Relaxed structures: ZrSnSe4

Hydrostatic pressure was applied to ZrSnSe4. The atoms and the lattice relaxed at each pressure.

ZrSnSe4 (Cmmm), unstable to distortion according to a learned potential, relaxed in rev-vdW-DF2 (CP2K):
{"group": "Cmmm", "cell": {"a": 9.037, "b": 9.218, "c": 4.022}, "sites": [["Se", "4g", 0.2012, 0.5, 0], ["Se", "4j", 0, 0.1905, 0.5], ["Sn", "2c", 0, 0.5, 0.5], ["Zr", "2a", 0, 0, 0]]}

ZrSnSe4 (Cmmm), at 1.5 GPa, relaxed in r2SCAN (VASP):
{"group": "Cmmm", "cell": {"a": 8.936, "b": 9.066, "c": 3.922}, "sites": [["Se", "4g", 0.1981, 0.5, 0], ["Se", "4j", 0, 0.195, 0.5], ["Sn", "2c", 0, 0.5, 0.5], ["Zr", "2a", 0, 0, 0]]}

ZrSnSe4 (Cmmm), at 1.5 GPa, relaxed in PBEsol (VASP):
{"group": "Cmmm", "cell": {"a": 8.877, "b": 9.015, "c": 3.893}, "sites": [["Se", "4g", 0.2002, 0.5, 0], ["Se", "4j", 0, 0.1955, 0.5], ["Sn", "2c", 0, 0.5, 0.5], ["Zr", "2a", 0, 0, 0]]}

ZrSnSe4 (Cmmm), at 1.5 GPa, relaxed in rev-vdW-DF2 (CP2K):
{"group": "Cmmm", "cell": {"a": 8.966, "b": 9.118, "c": 3.993}, "sites": [["Se", "4g", 0.2013, 0.5, 0], ["Se", "4j", 0, 0.192, 0.5], ["Sn", "2c", 0, 0.5, 0.5], ["Zr", "2a", 0, 0, 0]]}

ZrSnSe4 (Cmmm), at 3 GPa, relaxed in r2SCAN (VASP):
{"group": "Cmmm", "cell": {"a": 8.875, "b": 8.991, "c": 3.901}, "sites": [["Se", "4g", 0.1986, 0.5, 0], ["Se", "4j", 0, 0.1961, 0.5], ["Sn", "2c", 0, 0.5, 0.5], ["Zr", "2a", 0, 0, 0]]}

ZrSnSe4 (Cmmm), at 3 GPa, relaxed in PBEsol (VASP):
{"group": "Cmmm", "cell": {"a": 8.821, "b": 8.944, "c": 3.869}, "sites": [["Se", "4g", 0.2006, 0.5, 0], ["Se", "4j", 0, 0.1965, 0.5], ["Sn", "2c", 0, 0.5, 0.5], ["Zr", "2a", 0, 0, 0]]}

ZrSnSe4 (Cmmm), at 3 GPa, relaxed in rev-vdW-DF2 (CP2K):
{"group": "Cmmm", "cell": {"a": 8.904, "b": 9.036, "c": 3.965}, "sites": [["Se", "4g", 0.2015, 0.5, 0], ["Se", "4j", 0, 0.1933, 0.5], ["Sn", "2c", 0, 0.5, 0.5], ["Zr", "2a", 0, 0, 0]]}

ZrSnSe4 (Cmmm), at 4.5 GPa, relaxed in r2SCAN (VASP):
{"group": "Cmmm", "cell": {"a": 8.821, "b": 8.927, "c": 3.881}, "sites": [["Se", "4g", 0.199, 0.5, 0], ["Se", "4j", 0, 0.197, 0.5], ["Sn", "2c", 0, 0.5, 0.5], ["Zr", "2a", 0, 0, 0]]}

ZrSnSe4 (Cmmm), at 4.5 GPa, relaxed in PBEsol (VASP):
{"group": "Cmmm", "cell": {"a": 8.77, "b": 8.882, "c": 3.846}, "sites": [["Se", "4g", 0.201, 0.5, 0], ["Se", "4j", 0, 0.1975, 0.5], ["Sn", "2c", 0, 0.5, 0.5], ["Zr", "2a", 0, 0, 0]]}

ZrSnSe4 (Cmmm), at 4.5 GPa, relaxed in rev-vdW-DF2 (CP2K):
{"group": "Cmmm", "cell": {"a": 8.849, "b": 8.966, "c": 3.94}, "sites": [["Se", "4g", 0.2017, 0.5, 0], ["Se", "4j", 0, 0.1943, 0.5], ["Sn", "2c", 0, 0.5, 0.5], ["Zr", "2a", 0, 0, 0]]}

ZrSnSe4 (Cmmm), at 6 GPa, relaxed in r2SCAN (VASP):
{"group": "Cmmm", "cell": {"a": 8.773, "b": 8.87, "c": 3.862}, "sites": [["Se", "4g", 0.1994, 0.5, 0], ["Se", "4j", 0, 0.1977, 0.5], ["Sn", "2c", 0, 0.5, 0.5], ["Zr", "2a", 0, 0, 0]]}

ZrSnSe4 (Cmmm), at 6 GPa, relaxed in PBEsol (VASP):
{"group": "Cmmm", "cell": {"a": 8.724, "b": 8.828, "c": 3.825}, "sites": [["Se", "4g", 0.2013, 0.5, 0], ["Se", "4j", 0, 0.1983, 0.5], ["Sn", "2c", 0, 0.5, 0.5], ["Zr", "2a", 0, 0, 0]]}

ZrSnSe4 (Cmmm), at 6 GPa, relaxed in rev-vdW-DF2 (CP2K):
{"group": "Cmmm", "cell": {"a": 8.799, "b": 8.905, "c": 3.915}, "sites": [["Se", "4g", 0.2018, 0.5, 0], ["Se", "4j", 0, 0.1953, 0.5], ["Sn", "2c", 0, 0.5, 0.5], ["Zr", "2a", 0, 0, 0]]}
